Tetragonal Nb2Mo2V3CrC4 from first principles

This crystal was built from NbMoCr2C2 (P4mm; itself made from NbCrN by substitution) by replacing 75% of the Cr by V in an ordered pattern.

Our DFT code relaxed the cell in r2SCAN, with our DFT code's soft PAW datasets, plane waves to 500 eV, Gaussian smearing of 0.1 eV. A copy was also relaxed with the hybrid HSE06 (our DFT code) and PBEsol (our DFT code).

Computing times, on virtual CPUs of a shared AMD EPYC server
Method | k-points | One run
r2SCAN (our DFT code) | 7×7×7 | 84 s on 1 CPU
PBEsol (our DFT code) | 7×7×7 | 42 s on 1 CPU
TPSS (VASP) | 7×7×7 | not given
HSE06 (our DFT code) | 7×7×7 | 81 s on 8 CPUs
One run is the wall time to compute the 12-atom cell from scratch, at fixed geometry with those k-points, plus any analysis of its bands, orbitals and charges, which differs between methods.

The properties listed below are for a state with no moment on Cr. The formation energy's elemental references include diamond-cubic C. HSE06 tends to make a metal's bands too wide and its moments too large, so a GGA is often nearer to measurement. The density of states is a broadened average over interpolated bands, and can be 20% or more from the value at the Fermi level itself.

Property | r2SCAN | HSE06 | PBEsol
Formation energy (eV/atom) | −0.312 | −0.265 | −0.306
Volume per atom (Å³) | 11.65 | 11.43 | 11.42
Bulk modulus (GPa) | n/a | n/a | 271
Density of states within 0.4 eV of E_F (states/eV per atom) | 0.56 | 0.40 | 0.60
Shear modulus (GPa) | n/a | n/a | 160
Debye temperature from elasticity (K) | n/a | n/a | 673

It has no band gap in r2SCAN. It has none in HSE06 either. The machine-learned potential SevenNet-0 disagrees on the shear modulus, giving 76 GPa.

At 0 K, r2SCAN finds no imaginary vibration at the zone centre. Its r2SCAN energy of mixing from NbMoCr2C2 and NbMoV2C2 in the P4mm structure is −15 meV/atom.

The crystal is tetragonal (I4mm). Its primitive cell in extended XYZ format, in Å:
12
Lattice="-3.119 3.119 0 -3.119 -3.119 0 3.119 0 7.183" pbc="T T T"
C 0 0 1.074
C -3.119 0 1.074
C -1.56 -1.56 6.115
C -1.56 1.56 6.085
V 0 0 3.038
V -3.119 0 3.038
V -1.56 -1.56 4.137
Cr -1.56 1.56 4.149
Nb 0 0 6.105
Nb -3.119 0 6.105
Mo -1.56 -1.56 1.098
Mo -1.56 1.56 1.08